Relaxed structures: Ni8SnAs2

Films of Ni8SnAs2 with (100) faces were cut to different thicknesses. Each has the bulk's composition, and bare surfaces. Indices refer to the conventional cell of the ordered crystal (P-1). The in-plane lattice was held at the bulk's, and all atoms relaxed.

The (100) surface of Ni8SnAs2 (P-1), 4.1 Å film, relaxed in r2SCAN:
11
Lattice="5.0371 -0.0125 0 -2.0959 6.4378 0 0 0 16.0627" pbc="T T F"
As 0.748 5.296 6.484
Ni -1.738 5.693 6.619
Ni 3.208 1.032 7.013
Ni 2.037 3.62 7.381
Ni -0.617 3.63 7.466
Sn 0.615 1.528 8.031
Ni -0.249 5.864 8.597
Ni 2.134 5.862 8.681
Ni 3.059 2.012 9.05
Ni 0.872 3.801 9.444
As 3.423 4.186 9.579

The (100) surface of Ni8SnAs2 (P-1), 4.1 Å film, relaxed in PBEsol:
11
Lattice="5.0226 0 0 -2.074 6.4146 0 0 0 16.0627" pbc="T T F"
As 0.774 5.291 6.51
Ni -1.723 5.667 6.628
Ni 3.195 1.057 7.005
Ni 2.059 3.597 7.38
Ni -0.592 3.618 7.455
Sn 0.617 1.525 8.031
Ni -0.248 5.848 8.608
Ni 2.123 5.868 8.682
Ni 3.061 1.994 9.058
Ni 0.883 3.798 9.434
As 3.408 4.175 9.553

The (100) surface of Ni8SnAs2 (P-1), 12.3 Å film, relaxed in r2SCAN:
33
Lattice="5.0371 -0.0125 0 -2.0959 6.4378 0 0 0 24.288" pbc="T T F"
As 0.728 5.309 6.468
Ni -1.701 5.693 6.648
Ni 3.365 1.008 6.918
Ni 2.051 3.732 7.422
Ni -0.588 3.633 7.461
Sn 0.743 1.543 7.727
Ni -0.117 5.881 8.695
Ni 2.322 5.939 8.835
Ni 2.96 1.986 8.963
As 3.567 4.154 9.542
Ni 0.947 3.602 9.612
Ni 0.908 0.968 10.469
As 3.296 0.455 10.644
Ni 4.02 2.562 11.114
Ni -0.099 5.155 11.45
Ni 2.514 5.183 11.38
Sn 1.23 3.056 12.144
Ni 2.558 0.958 12.839
Ni -0.055 0.93 12.908
Ni 3.476 3.538 13.174
As -0.837 5.658 13.644
Ni 1.551 5.145 13.819
As 3.929 1.947 14.746
Ni 1.512 2.511 14.676
Ni -0.501 4.127 15.325
Ni 0.137 0.174 15.453
Ni 2.576 0.232 15.593
Sn 1.716 4.57 16.561
Ni 3.047 2.48 16.827
Ni 0.408 2.38 16.866
Ni -0.906 5.105 17.37
Ni 4.16 0.42 17.64
As 1.731 0.804 17.82

The (100) surface of Ni8SnAs2 (P-1), 12.3 Å film, relaxed in PBEsol:
33
Lattice="5.0226 0 0 -2.074 6.4146 0 0 0 24.288" pbc="T T F"
As 0.739 5.314 6.516
Ni -1.694 5.674 6.676
Ni 3.359 1.04 6.933
Ni 2.06 3.714 7.431
Ni -0.573 3.625 7.48
Sn 0.739 1.54 7.758
Ni -0.117 5.863 8.724
Ni 2.31 5.933 8.852
Ni 2.953 1.988 8.985
Ni 0.963 3.616 9.621
As 3.552 4.151 9.554
Ni 0.897 0.962 10.479
As 3.279 0.472 10.661
Ni 4.023 2.569 11.116
Ni -0.088 5.143 11.439
Ni 2.516 5.182 11.391
Sn 1.234 3.051 12.144
Ni 2.555 0.959 12.849
Ni -0.048 0.92 12.897
Ni 3.466 3.533 13.172
As -0.812 5.63 13.627
Ni 1.57 5.14 13.809
As 3.937 1.95 14.734
Ni 1.504 2.486 14.667
Ni -0.486 4.114 15.303
Ni 0.157 0.169 15.436
Ni 2.584 0.239 15.564
Sn 1.728 4.562 16.53
Ni 3.04 2.477 16.808
Ni 0.407 2.388 16.857
Ni -0.892 5.061 17.355
Ni 4.161 0.428 17.612
As 1.728 0.788 17.772
